Orthorhombic ScV5 from first principles

ScV5 was modelled from ScMo5 (Cmmm) by replacing Mo by V.

How was it computed?
Our DFT code relaxed the cell in r2SCAN, with our DFT code's soft PAW datasets, plane waves to 500 eV, Gaussian smearing of 0.1 eV. A copy was also relaxed with the hybrid HSE06 (our DFT code), PBEsol (our DFT code) and the hybrid HSE03+SOC (our DFT code).

Computing times, on virtual CPUs of a shared AMD EPYC server
Method | k-points | One run
r2SCAN (our DFT code) | 10×10×9 | 62 s on 1 CPU
PBEsol (our DFT code) | 10×10×9 | 38 s on 1 CPU
MVS (VASP) | 10×10×9 | not given
revTPSS (VASP) | 10×10×9 | not given
HSE06 (our DFT code) | 8×8×7 | 68 s on 4 CPUs
HSE03+SOC (our DFT code) | 8×8×7 | 4.1 min on 16 CPUs
One run is the wall time to compute the 6-atom cell from scratch, at fixed geometry with those k-points, plus any analysis of its bands, orbitals and charges, which differs between methods.

A machine-learned potential finds that this structure, once disturbed, distorts and gains at least 18 meV per atom. HSE06 tends to make a metal's bands too wide and its moments too large, so a GGA is often nearer to measurement. HSE03+SOC tends to make a metal's bands too wide and its moments too large, so a GGA is often nearer to measurement. HSE03 is the screened hybrid HSE with about the range that was first printed for it, which is shorter than HSE06's. The density of states is a broadened average over interpolated bands, and can be 20% or more from the value at the Fermi level itself.

Where are the atoms?
The crystal is orthorhombic (Cmmm). Its primitive cell in POSCAR format:
ScV5
1.0
2.1991 -4.643 0
2.1991 4.643 0
0 0 4.3333
Sc V
1 5
Direct
0 0 0
0.5 0.5 0.5
0.679 0.321 0
0.321 0.679 0
0.81 0.19 0.5
0.19 0.81 0.5

What is known of its stability?
At 0 K, r2SCAN finds no imaginary vibration at the zone centre, though HSE06 finds it unstable against strain. In r2SCAN it is unstable against its elements.

What does the calculation predict?
Property | Method and value
Formation energy (eV/atom) | r2SCAN gives 0.193, HSE06 gives 0.190, PBEsol gives 0.183
Volume per atom (Å³) | r2SCAN gives 14.75, HSE06 gives 14.72, PBEsol gives 14.30, HSE03+SOC gives 14.72
Bulk modulus (GPa) | PBEsol gives 142
Density of states at E_F (states/eV per atom) | r2SCAN gives 1.51, HSE06 gives 0.96, PBEsol gives 1.55, HSE03+SOC gives 1.13
Shear modulus (GPa) | PBEsol gives 23
Debye temperature from elasticity (K) | PBEsol gives 275

It has no band gap in r2SCAN, and the states at the Fermi level are mainly V d. It has none in HSE06 or HSE03+SOC either.